Relaxed structures: ZrB12

Films of ZrB12 with (001) faces were cut to different thicknesses. Each has the bulk's composition, and bare surfaces. The in-plane lattice was held at the bulk's, and all atoms relaxed.

ZrB12 (Fm-3m), relaxed in PBEsol (Quantum ESPRESSO):
{"group": "Fm-3m", "cell": {"a": 7.366}, "sites": [["B", "48i", 0, 0.1695, 0.3305], ["Zr", "4a", 0, 0, 0]]}

The (001) surface of ZrB12 (Fm-3m), 3.7 Å film, relaxed in PBEsol (Quantum ESPRESSO):
13
Lattice="5.2087 0 0 0 5.2087 0 0 0 15.4982" pbc="T T F"
B 0.837 0.837 6.517
B 4.372 0.837 6.517
B 0.837 4.372 6.517
B 4.372 4.372 6.517
B 1.781 0 7.749
B 3.427 0 7.749
B 0 1.781 7.749
Zr 2.604 2.604 7.749
B 0 3.427 7.749
B 0.837 0.837 8.981
B 4.372 0.837 8.981
B 0.837 4.372 8.981
B 4.372 4.372 8.981

The (001) surface of ZrB12 (Fm-3m), 7.4 Å film, relaxed in PBEsol (Quantum ESPRESSO):
26
Lattice="5.2087 0 0 0 5.2087 0 0 0 19.182" pbc="T T F"
B 0.841 0.841 6.553
B 4.368 0.841 6.553
B 0.841 4.368 6.553
B 4.368 4.368 6.553
B 1.782 0 7.738
B 3.427 0 7.738
B 0 1.782 7.738
B 0 3.427 7.738
Zr 2.604 2.604 7.88
B 0.883 0.883 9
B 4.326 0.883 9
B 0.883 4.326 9
B 4.326 4.326 9
B 1.722 1.722 10.182
B 3.487 1.722 10.182
B 1.722 3.487 10.182
B 3.487 3.487 10.182
Zr 0 0 11.302
B 2.604 0.822 11.444
B 0.822 2.604 11.444
B 4.386 2.604 11.444
B 2.604 4.386 11.444
B 1.763 1.763 12.629
B 3.446 1.763 12.629
B 1.763 3.446 12.629
B 3.446 3.446 12.629

The (001) surface of ZrB12 (Fm-3m), 11.1 Å film, relaxed in PBEsol (Quantum ESPRESSO):
39
Lattice="5.2087 0 0 0 5.2087 0 0 0 22.8659" pbc="T T F"
B 0.841 0.841 6.572
B 4.367 0.841 6.572
B 0.841 4.367 6.572
B 4.367 4.367 6.572
B 1.785 0 7.746
B 3.424 0 7.746
B 0 1.785 7.746
B 0 3.424 7.746
Zr 2.604 2.604 7.884
B 0.879 0.879 8.998
B 4.33 0.879 8.998
B 0.879 4.33 8.998
B 4.33 4.33 8.998
B 1.722 1.722 10.174
B 3.486 1.722 10.174
B 1.722 3.486 10.174
B 3.486 3.486 10.174
Zr 0 0 11.433
B 2.604 0.84 11.433
B 0.84 2.604 11.433
B 4.368 2.604 11.433
B 2.604 4.368 11.433
B 1.722 1.722 12.692
B 3.486 1.722 12.692
B 1.722 3.486 12.692
B 3.486 3.486 12.692
B 0.879 0.879 13.868
B 4.33 0.879 13.868
B 0.879 4.33 13.868
B 4.33 4.33 13.868
Zr 2.604 2.604 14.982
B 1.785 0 15.12
B 3.424 0 15.12
B 0 1.785 15.12
B 0 3.424 15.12
B 0.841 0.841 16.294
B 4.367 0.841 16.294
B 0.841 4.367 16.294
B 4.367 4.367 16.294
